Computed properties of RhCoCuNi (Cm)

RhCoCuNi was built from RhCo2Ni (Pmm2; itself made from Co by substitution) by replacing 50% of the Co by Cu in an ordered pattern, then rearranging the Co and Rh atoms into a pattern of space group Cm.

How was it computed?
We optimised the atoms and lattice with plane-wave PBE, keeping the symmetry. For comparison we relaxed it with the machine-learned potential SevenNet-0.

Computing times, on virtual CPUs of a shared Intel Xeon (Granite Rapids) server
Method | k-points | One run
PBE | 6×6×6 | 3.3 min on 16 CPUs
SevenNet-0 | n/a | under 1 s on 1 CPU
One run is the wall time to compute the 16-atom cell from scratch, at fixed geometry with those k-points, plus any analysis of its bands, orbitals and charges, which differs between methods.

The spins were started parallel, and another order may lie lower. The k-mesh alone can make changes of about 3% in the density of states, so its trend here is hardly resolved.

Where are the atoms?
The crystal is monoclinic (Cm). Its primitive cell in POSCAR format:
RhCoCuNi
1.0
0 4.2089 4.4789
0 -4.2331 4.5019
5.1321 -4.221 0.0115
Cu Co Rh Ni
4 4 4 4
Direct
0.5811 0.074 0.0052
0.8241 0.8281 0.5
0.0759 0.5792 0.9948
0.3338 0.3262 0.5
0.546 0.2988 0.258
0.788 0.0568 0.742
0.4624 0.694 0.2582
0.7042 0.4523 0.7418
0.0476 0.7938 0.2418
0.3058 0.5356 0.7582
0.9457 0.2151 0.2417
0.204 0.9568 0.7583
0.1723 0.1709 0.0039
0.4269 0.9213 0.5
0.6684 0.6748 0.9961
0.9138 0.4221 0.5

What does the calculation predict?
Property | PBE | SevenNet-0
Formation energy (eV/atom) | 0.093 | 0.097
Spin moment per atom (μB) | 0.82 | n/a
Volume per atom (Å³) | 12.16 | 12.10
Bulk modulus (GPa) | n/a | 205

It has no band gap in PBE, and the states at the Fermi level are mainly Co d, Rh d and Ni d.

What is known of its stability?
At 0 K, SevenNet-0 finds no imaginary vibration at the zone centre. In PBE another ordering, of space group Pmm2, lies 12 meV/atom lower.